Relaxed structures: TaFePt2

One point defect at a time was put into TaFePt2: Pt-on-Fe antisite; Ta vacancy; Pt vacancy. The perfect cell has 32 atoms. Its lattice was held, and the atoms relaxed.

TaFePt2 (P4/mmm), spin-polarized, relaxed in PBEsol:
{"group": "P4/mmm", "cell": {"a": 3.797, "c": 3.954}, "sites": [["Fe", "1c", 0.5, 0.5, 0], ["Pt", "2e", 0, 0.5, 0.5], ["Ta", "1a", 0, 0, 0]]}

TaFePt2 (P4/mmm), spin-polarized, relaxed in r2SCAN (doubtful):
{"group": "P4/mmm", "cell": {"a": 3.848, "c": 3.984}, "sites": [["Fe", "1c", 0.5, 0.5, 0], ["Pt", "2e", 0, 0.5, 0.5], ["Ta", "1a", 0, 0, 0]]}

A neutral Pt-on-Fe antisite in TaFePt2 (P4/mmm), 32-atom cell, spin-polarized, relaxed in PBEsol:
{"group": "I4/mmm", "cell": {"a": 10.738, "c": 7.908}, "sites": [["Fe", "2b", 0, 0, 0.5], ["Fe", "4c", 0, 0.5, 0], ["Fe", "8h", 0.2498, 0.2498, 0], ["Pt", "2a", 0, 0, 0], ["Pt", "16k", 0.1246, 0.3754, 0.25], ["Pt", "16m", 0.1263, 0.1263, 0.2538], ["Ta", "8i", 0, 0.2565, 0], ["Ta", "8j", 0, 0.2503, 0.5]]}

A neutral Pt-on-Fe antisite in TaFePt2 (P4/mmm), 32-atom cell, spin-polarized, relaxed in r2SCAN (doubtful):
{"group": "I4/mmm", "cell": {"a": 10.884, "c": 7.969}, "sites": [["Fe", "2b", 0, 0, 0.5], ["Fe", "4c", 0, 0.5, 0], ["Fe", "8h", 0.2494, 0.2494, 0.5], ["Pt", "2a", 0, 0, 0], ["Pt", "16k", 0.1248, 0.3752, 0.25], ["Pt", "16m", 0.126, 0.126, 0.2538], ["Ta", "8i", 0, 0.2544, 0], ["Ta", "8j", 0, 0.2505, 0.5]]}

A neutral Ta vacancy in TaFePt2 (P4/mmm), 32-atom cell, spin-polarized, relaxed in PBEsol:
{"group": "I4/mmm", "cell": {"a": 10.738, "c": 7.908}, "sites": [["Fe", "8i", 0, 0.2477, 0], ["Fe", "8j", 0, 0.2522, 0.5], ["Pt", "16k", 0.125, 0.375, 0.25], ["Pt", "16m", 0.1241, 0.1241, 0.2471], ["Ta", "2b", 0, 0, 0.5], ["Ta", "4c", 0, 0.5, 0], ["Ta", "8h", 0.245, 0.245, 0.5]]}

A neutral Ta vacancy in TaFePt2 (P4/mmm), 32-atom cell, spin-polarized, relaxed in r2SCAN:
{"group": "I4/mmm", "cell": {"a": 10.884, "c": 7.969}, "sites": [["Fe", "8i", 0, 0.2453, 0], ["Fe", "8j", 0, 0.2521, 0.5], ["Pt", "16k", 0.125, 0.375, 0.25], ["Pt", "16m", 0.1243, 0.1243, 0.2488], ["Ta", "2b", 0, 0, 0.5], ["Ta", "4c", 0, 0.5, 0], ["Ta", "8h", 0.2453, 0.2453, 0.5]]}

A neutral Pt vacancy in TaFePt2 (P4/mmm), 32-atom cell, spin-polarized, relaxed in PBEsol:
{"group": "Fmmm", "cell": {"a": 7.908, "b": 15.186, "c": 15.186}, "sites": [["Fe", "16k", 0.25, 0.1251, 0.25], ["Fe", "16o", 0.2498, 0.1244, 0.5], ["Pt", "4b", 0, 0, 0.5], ["Pt", "8c", 0, 0.25, 0.25], ["Pt", "8h", 0, 0.2482, 0], ["Pt", "8i", 0, 0, 0.2504], ["Pt", "16m", 0, 0.1223, 0.1224], ["Pt", "16m", 0, 0.1251, 0.3749], ["Ta", "16j", 0.25, 0.25, 0.1263], ["Ta", "16n", 0.2419, 0, 0.1191]]}

A neutral Pt vacancy in TaFePt2 (P4/mmm), 32-atom cell, spin-polarized, relaxed in r2SCAN (doubtful):
{"group": "Fmmm", "cell": {"a": 7.969, "b": 15.392, "c": 15.392}, "sites": [["Fe", "16k", 0.25, 0.1253, 0.25], ["Fe", "16o", 0.2491, 0.124, 0.5], ["Pt", "4a", 0, 0, 0], ["Pt", "8c", 0, 0.25, 0.25], ["Pt", "8h", 0, 0.2476, 0.5], ["Pt", "8i", 0, 0, 0.2486], ["Pt", "16m", 0, 0.1225, 0.3763], ["Pt", "16m", 0, 0.1255, 0.1244], ["Ta", "16j", 0.25, 0.25, 0.1262], ["Ta", "16n", 0.2419, 0, 0.3795]]}
